In2Al2As3Sb (Pmm2)

This crystal was modelled from In2Ga2As3Sb (Pmm2; itself made from In4PAs3 by substitution) by replacing Ga by Al.

Method
The geometry is from PBEsol (GPAW, 550 eV cutoff) under symmetry constraints. Single-point runs followed with the hybrid HSE06+D3(BJ) (VASP). Values from the machine-learned potential PET-MAD-S 1.6 and r2SCAN (VASP) follow a separate relaxation.

Computing times, on virtual CPUs of a shared server
Method | k-points | One run
PBEsol (GPAW) | 7×3×5 | 2.5 min on 2 CPUs
r2SCAN (VASP) | 7×3×5 | not given
HSE06+D3(BJ) (VASP) | 4×2×3 | not given
PET-MAD-S 1.6 | n/a | under 1 s on 1 CPU
One run is the wall time to compute the 8-atom cell from scratch, at fixed geometry with those k-points, plus any analysis of its bands, orbitals and charges, which differs between methods.

Properties
Method | Band gap (eV) | Formation energy (eV/atom) | Volume per atom (Å³) | Bulk modulus (GPa)
PBEsol | 0.44 | −0.238 | 26.78 | n/a
HSE06+D3(BJ) | 1.26 | n/a | n/a | n/a
PET-MAD-S 1.6 | n/a | −0.400 | 27.06 | 58
r2SCAN | 0.89 | −0.413 | 27.03 | n/a

In PBEsol the gap is direct; the valence edge is mainly As p and Sb p; the conduction edge is mainly As s and In s. The tight-binding model GFN1-xTB has no result, as it failed a test of convergence.

Stability
At 0 K, PBEsol finds no imaginary vibration at the zone centre.

Structure
data_In2Al2As3Sb
_symmetry_space_group_name_H-M 'Pmm2'
_symmetry_Int_Tables_number 25
_cell_length_a 4.243
_cell_length_b 8.458
_cell_length_c 5.97
_cell_angle_alpha 90
_cell_angle_beta 90
_cell_angle_gamma 90
loop_
_atom_site_label
_atom_site_fract_x
_atom_site_fract_y
_atom_site_fract_z
Al1 0.5 0 0.5074
Al2 0.5 0.5 0.4743
As1 0.5 0.2426 0.2693
As2 0 0 0.7286
In1 0 0.2374 0.0089
Sb1 0 0.5 0.7331

In has 3 As at 2.61 to 2.63 and 1 Sb at 2.77 Å.